Relaxed structures: NbWTe4

Sheets with different numbers of (100) layers were taken from layered NbWTe4, stacked as in the bulk. Indices refer to the conventional cell of the ordered crystal (Cm). On the hexagonal axes of the simpler crystal in which Nb and W aren't told apart, (100) is of the type {0001}. Each sheet stands free in vacuum, and its atoms and in-plane lattice relaxed.

NbWTe4 (Cm), relaxed in rVV10:
{"group": "Cm", "cell": {"a": 14.101, "b": 3.682, "c": 6.355, "beta": 98.81}, "sites": [["Nb", "2a", 0.499, 0.5, 0.9832], ["Te", "2a", 0.1256, 0, 0.3784], ["Te", "2a", 0.135, 0.5, 0.8771], ["Te", "2a", 0.3628, 0, 0.784], ["Te", "2a", 0.3723, 0.5, 0.2929], ["W", "2a", 0.4992, 0, 0.5157]]}

A sheet of NbWTe4 (Cm), 1 layer, relaxed in rVV10:
6
Lattice="6.3079 0 0 0 3.6395 0 0 0 16.7514" pbc="T T F"
Te 1.068 1.82 6.437
Te 4.189 0 6.593
Nb 0.118 0 8.374
W 3.035 1.82 8.374
Te 4.189 0 10.155
Te 1.068 1.82 10.311

A sheet of NbWTe4 (Cm), 2 layers, relaxed in rVV10:
12
Lattice="6.3258 0 0 0 3.6575 0 0 0 23.4256" pbc="T T F"
Te 1.086 1.829 6.272
Te 4.207 0 6.429
Nb 0.125 0 8.204
W 3.056 1.829 8.214
Te 4.214 0 9.973
Te 1.075 1.829 10.118
Te 6.314 0 13.308
Te 3.129 1.829 13.446
W 1.976 0 15.207
Nb 5.361 1.829 15.217
Te 3.12 1.829 16.996
Te 0.001 0 17.148

A sheet of NbWTe4 (Cm), 3 layers, relaxed in rVV10:
18
Lattice="6.3356 0 0 0 3.665 0 0 0 30.0998" pbc="T T F"
Te 1.095 1.833 6.116
Te 4.218 0 6.271
Nb 0.13 0 8.044
W 3.069 1.833 8.055
Te 4.227 0 9.811
Te 1.082 1.833 9.951
Te 0.002 0 13.143
Te 3.139 1.833 13.28
W 1.991 0 15.048
Nb 5.374 1.833 15.048
Te 3.137 1.833 16.82
Te 0.003 0 16.959
Te 5.25 1.833 20.146
Te 2.063 0 20.282
Nb 4.296 0 22.05
W 0.907 1.833 22.038
Te 2.052 0 23.826
Te 5.265 1.833 23.977
